Orthorhombic GdScCu4 from first principles

This crystal was derived from GdCu2 (Imma) by making a 1 + 1 superlattice of Gd and Sc (100) planes.

Structure relaxed by PBEsol in our DFT code. Relaxed separately: the hybrid HSE06 (our DFT code) and the machine-learned potential PET-OMat-S.

Computing times, on virtual CPUs of a shared AMD EPYC server
Method | k-points | One run
PBEsol (our DFT code) | 7×5×4 | 1.7 min on 1 CPU
r2SCAN (our DFT code) | 7×5×4 | 65 s on 2 CPUs
MS-PBEl (VASP) | 7×5×4 | not given
HSE06 (our DFT code) | 7×5×4 | 80 s on 16 CPUs
PET-OMat-S | n/a | under 1 s on 1 CPU
One run is the wall time to compute the 12-atom cell from scratch, at fixed geometry with those k-points, plus any analysis of its bands, orbitals and charges, which differs between methods.

PBEsol: Without U the 4f levels lie too near the Fermi level. HSE06: An open 4f shell can settle in one of several states, which need not be the lowest. HSE06 tends to make a metal's bands too wide and its moments too large, so a GGA is often nearer to measurement. The density of states is a broadened average over interpolated bands, and can be 20% or more from the value at the Fermi level itself. Bulk GdScCu4 (1 + 1 superlattice) was computed with parallel spins. At its relaxed geometry under PBEsol, the lower of two antiparallel starts ends within 15 meV per magnetic atom, so the true order is left open.

Formation energy (eV/atom): PBEsol gives −0.219, HSE06 gives −0.185, PET-OMat-S gives −0.234
Spin moment per atom (μB): PBEsol gives 1.19, HSE06 gives 1.24
Volume per atom (Å³): PBEsol gives 16.19, HSE06 gives 17.24, PET-OMat-S gives 16.93
Bulk modulus (GPa): PBEsol gives 99, PET-OMat-S gives 86
Density of states within 0.4 eV of E_F (states/eV per atom): PBEsol gives 0.73, HSE06 gives 0.55
Shear modulus (GPa): PBEsol gives 22, PET-OMat-S gives 21

It has no band gap in PBEsol. It has none in HSE06 either.

At 0 K, PBEsol finds no imaginary vibration at the zone centre.

The crystal is orthorhombic (Pmma). Its primitive cell in POSCAR format:
GdScCu4
1.0
0 0 -4.2006
0 -6.5059 0
-7.1086 0 0
Cu Sc Gd
8 2 2
Direct
0 0.5514 0.6725
0.5 0.0591 0.157
0 0.4486 0.3275
0.5 0.9409 0.843
0 0.9486 0.6725
0.5 0.4409 0.157
0 0.0514 0.3275
0.5 0.5591 0.843
0 0.75 0.0357
0 0.25 0.9643
0.5 0.25 0.5582
0.5 0.75 0.4418